Relaxed structures: HfCoAl2

One point defect at a time was put into HfCoAl2: Co vacancy; Co interstitial; B interstitial. The perfect cell has 32 atoms. Its lattice was held, and the atoms relaxed.

A neutral Co vacancy in HfCoAl2 (P4/mmm), 32-atom cell, spin-polarized, relaxed in r2SCAN (doubtful):
{"group": "I4/mmm", "cell": {"a": 8.313, "c": 13.81}, "sites": [["Al", "16n", 0, 0.2455, 0.403], ["Al", "16n", 0, 0.2519, 0.0984], ["Co", "2a", 0, 0, 0], ["Co", "4c", 0, 0.5, 0], ["Co", "8h", 0.2467, 0.2467, 0], ["Hf", "4d", 0, 0.5, 0.25], ["Hf", "4e", 0, 0, 0.2441], ["Hf", "8f", 0.25, 0.25, 0.25]]}

A neutral Co vacancy in HfCoAl2 (P4/mmm), 32-atom cell, spin-polarized, relaxed in PBEsol:
{"group": "I4/mmm", "cell": {"a": 8.212, "c": 13.895}, "sites": [["Al", "16n", 0, 0.2441, 0.4028], ["Al", "16n", 0, 0.2514, 0.0985], ["Co", "2a", 0, 0, 0], ["Co", "4c", 0, 0.5, 0], ["Co", "8h", 0.2471, 0.2471, 0], ["Hf", "4d", 0, 0.5, 0.25], ["Hf", "4e", 0, 0, 0.2436], ["Hf", "8f", 0.25, 0.25, 0.25]]}

A neutral Co interstitial in HfCoAl2 (P4/mmm), 32-atom cell, spin-polarized, relaxed in r2SCAN:
{"group": "I4mm", "cell": {"a": 8.313, "c": 13.81}, "sites": [["Al", "8d", 0, 0.2469, 0.6587], ["Al", "8d", 0, 0.2539, 0.3619], ["Al", "8d", 0, 0.2649, 0.8524], ["Al", "8d", 0, 0.2686, 0.1631], ["Co", "2a", 0, 0, 0.1225], ["Co", "2a", 0, 0, 0.2804], ["Co", "2a", 0, 0, 0.7603], ["Co", "4b", 0, 0.5, 0.2603], ["Co", "8c", 0.2497, 0.2497, 0.2593], ["Hf", "2a", 0, 0, 0.5094], ["Hf", "2a", 0, 0, 0.9619], ["Hf", "4b", 0, 0.5, 0.0078], ["Hf", "8c", 0.2407, 0.2407, 0.0122]]}

A neutral Co interstitial in HfCoAl2 (P4/mmm), 32-atom cell, spin-polarized, relaxed in PBEsol:
{"group": "I4mm", "cell": {"a": 8.212, "c": 13.895}, "sites": [["Al", "8d", 0, 0.245, 0.6589], ["Al", "8d", 0, 0.2499, 0.3634], ["Al", "8d", 0, 0.2572, 0.1664], ["Al", "8d", 0, 0.2754, 0.8532], ["Co", "2a", 0, 0, 0.1018], ["Co", "2a", 0, 0, 0.275], ["Co", "2a", 0, 0, 0.763], ["Co", "4b", 0, 0.5, 0.2551], ["Co", "8c", 0.2491, 0.2491, 0.7619], ["Hf", "2a", 0, 0, 0.5096], ["Hf", "2a", 0, 0, 0.9479], ["Hf", "4b", 0, 0.5, 0.012], ["Hf", "8c", 0.239, 0.239, 0.0136]]}

A neutral B interstitial in HfCoAl2 (P4/mmm), 32-atom cell, spin-polarized, relaxed in r2SCAN:
{"group": "I4/mmm", "cell": {"a": 8.313, "c": 13.81}, "sites": [["Al", "4e", 0, 0, 0.1523], ["Al", "4e", 0, 0, 0.3474], ["Al", "8g", 0, 0.5, 0.1539], ["Al", "16m", 0.2492, 0.2492, 0.3477], ["B", "2a", 0, 0, 0], ["Co", "16n", 0, 0.249, 0.2486], ["Hf", "8i", 0, 0.2642, 0], ["Hf", "8j", 0, 0.2452, 0.5]]}

A neutral B interstitial in HfCoAl2 (P4/mmm), 32-atom cell, spin-polarized, relaxed in PBEsol:
{"group": "I4/mmm", "cell": {"a": 8.212, "c": 13.895}, "sites": [["Al", "4e", 0, 0, 0.151], ["Al", "4e", 0, 0, 0.3483], ["Al", "8g", 0, 0.5, 0.1531], ["Al", "16m", 0.2492, 0.2492, 0.3488], ["B", "2a", 0, 0, 0], ["Co", "16n", 0, 0.2488, 0.2484], ["Hf", "8i", 0, 0.2663, 0], ["Hf", "8j", 0, 0.2449, 0.5]]}
